Relaxed structures: AgIn2Sn2

Films of AgIn2Sn2 were cut with (100) or (110) faces. Each has the bulk's composition, and bare surfaces. The in-plane lattice was held at the bulk's, and all atoms relaxed.

The (100) surface of AgIn2Sn2 (I4mm), 13.0 Å film, relaxed in PBEsol:
40
Lattice="22.5973 0 0 0 3.2496 0 0 0 24.3734" pbc="T T F"
In 20.63 1.625 6.301
Ag 15.892 1.625 6.532
In 2.792 1.625 6.746
Sn 5.812 1.625 7.124
Sn 11.196 1.625 7.102
In 13.851 0 7.54
Sn 17.989 0 7.498
Sn 0.407 0 8.032
In 8.557 0 8.186
Ag 4.138 0 9.019
Ag 16.211 1.625 9.411
In 20.328 1.625 9.397
Sn 11.457 1.625 10.082
Sn 6.306 1.625 10.236
In 14.096 0 10.604
In 2.392 1.625 10.579
Sn 18.068 0 10.971
Sn 22.412 0 11.158
In 8.933 0 11.356
Ag 4.508 0 12.01
Ag 15.807 1.625 12.364
In 20.231 1.625 13.017
Sn 11.113 1.625 13.215
Sn 6.769 1.625 13.403
In 13.691 0 13.795
In 2.797 1.625 13.769
Sn 17.605 0 14.137
Sn 0.159 0 14.291
Ag 4.912 0 14.962
In 9.029 0 14.976
Ag 15.436 1.625 15.354
In 19.855 1.625 16.187
Sn 11.706 1.625 16.341
In 2.552 1.625 16.833
Sn 6.69 1.625 16.875
Sn 17.111 0 17.249
Sn 22.495 0 17.271
In 14.09 0 17.628
Ag 4.593 0 17.841
In 9.331 0 18.073

The (110) surface of AgIn2Sn2 (I4mm), 11.5 Å film, relaxed in PBEsol:
25
Lattice="11.53 0.0004 0 -0.916 4.5034 0 0 0 22.1911" pbc="T T F"
In 7.891 3.95 6.222
In 2.558 0.52 6.452
Sn 4.734 3.308 6.507
Sn 10.31 2.097 6.586
Ag 6.846 1.392 6.813
In 1.822 2.715 8.628
Sn 10.554 4.492 8.663
Sn 4.712 0.958 8.774
In 8.589 1.747 9.027
Ag 6.198 3.606 9.096
In 2.219 0.451 11.096
Ag 6.512 1.325 11.096
Sn -0.428 2.258 11.096
Sn 4.014 3.161 11.096
In 8.31 4.035 11.096
Ag 6.198 3.606 13.095
In 8.589 1.747 13.164
Sn 4.712 0.958 13.417
Sn 10.554 4.492 13.528
In 1.822 2.715 13.563
Ag 6.846 1.392 15.378
Sn 10.31 2.097 15.605
In 2.558 0.52 15.739
Sn 4.734 3.308 15.684
In 7.891 3.95 15.969

The (110) surface of AgIn2Sn2 (I4mm), 11.5 Å film, relaxed in r2SCAN:
25
Lattice="11.9624 0.0972 0 -0.9126 4.4864 0 0 0 22.1911" pbc="T T F"
In 8.153 3.994 6.068
In 2.819 0.573 6.419
Sn 5.044 3.362 6.444
Sn 10.482 2.132 6.655
Ag 7.178 1.46 6.863
Sn 0.089 0.018 8.573
In 1.953 2.733 8.642
Sn 4.943 1.006 8.698
In 8.874 1.805 9.122
Ag 6.424 3.643 9.142
In 2.251 0.458 11.096
Ag 6.63 1.349 11.096
Sn 11.476 2.334 11.096
Sn 4.095 3.169 11.096
In 8.645 4.094 11.096
Ag 6.424 3.643 13.049
In 8.874 1.805 13.069
Sn 4.943 1.006 13.493
In 1.953 2.733 13.55
Sn 0.089 0.018 13.618
Ag 7.178 1.46 15.328
Sn 10.482 2.132 15.536
Sn 5.044 3.362 15.747
In 2.819 0.573 15.772
In 8.153 3.994 16.123
